Relaxed structures: CuWO3F2

Hydrostatic pressure was applied to CuWO3F2. The atoms and the lattice relaxed at each pressure.

CuWO3F2 (P21/m), spin-polarized, relaxed in r2SCAN (VASP):
{"group": "P2_1/m", "cell": {"a": 3.702, "b": 9.601, "c": 5.23, "beta": 106.27}, "sites": [["Cu", "2a", 0, 0, 0], ["F", "4f", 0.3461, 0.6103, 0.858], ["O", "2e", 0.2521, 0.25, 0.3838], ["O", "4f", 0.1259, 0.6086, 0.3089], ["W", "2e", 0.2168, 0.75, 0.5324]]}

CuWO3F2 (P21/m), spin-polarized, relaxed in PBEsol (GPAW):
{"group": "P2_1/m", "cell": {"a": 3.694, "b": 9.605, "c": 5.208, "beta": 106.19}, "sites": [["Cu", "2a", 0, 0, 0], ["F", "4f", 0.3453, 0.6111, 0.8564], ["O", "2e", 0.2565, 0.25, 0.387], ["O", "4f", 0.1232, 0.6092, 0.308], ["W", "2e", 0.2129, 0.75, 0.5313]]}

CuWO3F2 (P21/m), at 4 GPa, spin-polarized, relaxed in r2SCAN (VASP):
{"group": "P2_1/m", "cell": {"a": 3.674, "b": 9.382, "c": 5.183, "beta": 107.16}, "sites": [["Cu", "2a", 0, 0, 0], ["F", "4f", 0.3665, 0.6104, 0.8712], ["O", "2e", 0.2353, 0.25, 0.3701], ["O", "4f", 0.1345, 0.6048, 0.3167], ["W", "2e", 0.2301, 0.75, 0.5414]]}

CuWO3F2 (P21/m), at 4 GPa, spin-polarized, relaxed in PBEsol (GPAW):
{"group": "P2_1/m", "cell": {"a": 3.664, "b": 9.371, "c": 5.158, "beta": 107.17}, "sites": [["Cu", "2a", 0, 0, 0], ["F", "4f", 0.3675, 0.6112, 0.8719], ["O", "2e", 0.2379, 0.25, 0.3712], ["O", "4f", 0.1325, 0.6052, 0.3172], ["W", "2e", 0.2276, 0.75, 0.5417]]}

CuWO3F2 (P21/m), at 8 GPa, spin-polarized, relaxed in r2SCAN (VASP):
{"group": "P2_1/m", "cell": {"a": 3.651, "b": 9.22, "c": 5.139, "beta": 107.84}, "sites": [["Cu", "2a", 0, 0, 0], ["F", "4f", 0.3804, 0.6113, 0.8823], ["O", "2e", 0.2244, 0.25, 0.36], ["O", "4f", 0.1394, 0.6017, 0.323], ["W", "2e", 0.2382, 0.75, 0.5481]]}

CuWO3F2 (P21/m), at 8 GPa, spin-polarized, relaxed in PBEsol (GPAW):
{"group": "P2_1/m", "cell": {"a": 3.64, "b": 9.216, "c": 5.107, "beta": 107.97}, "sites": [["Cu", "2a", 0, 0, 0], ["F", "4f", 0.3819, 0.6123, 0.8852], ["O", "2e", 0.227, 0.25, 0.3596], ["O", "4f", 0.1367, 0.602, 0.3244], ["W", "2e", 0.2355, 0.75, 0.5494]]}

CuWO3F2 (P21/m), at 16 GPa, spin-polarized, relaxed in r2SCAN (VASP):
{"group": "P2_1/m", "cell": {"a": 3.617, "b": 9.059, "c": 5.021, "beta": 109.51}, "sites": [["Cu", "2a", 0, 0, 0], ["F", "4f", 0.4014, 0.6148, 0.9086], ["O", "2e", 0.212, 0.25, 0.3401], ["O", "4f", 0.1402, 0.5971, 0.3353], ["W", "2e", 0.2445, 0.75, 0.5615]]}

CuWO3F2 (P21/m), at 16 GPa, spin-polarized, relaxed in PBEsol (GPAW):
{"group": "P2_1/m", "cell": {"a": 3.611, "b": 9.091, "c": 4.954, "beta": 110.16}, "sites": [["Cu", "2a", 0, 0, 0], ["F", "4f", 0.4046, 0.6169, 0.9205], ["O", "2e", 0.2155, 0.25, 0.3347], ["O", "4f", 0.1341, 0.5976, 0.3403], ["W", "2e", 0.2404, 0.75, 0.5673]]}
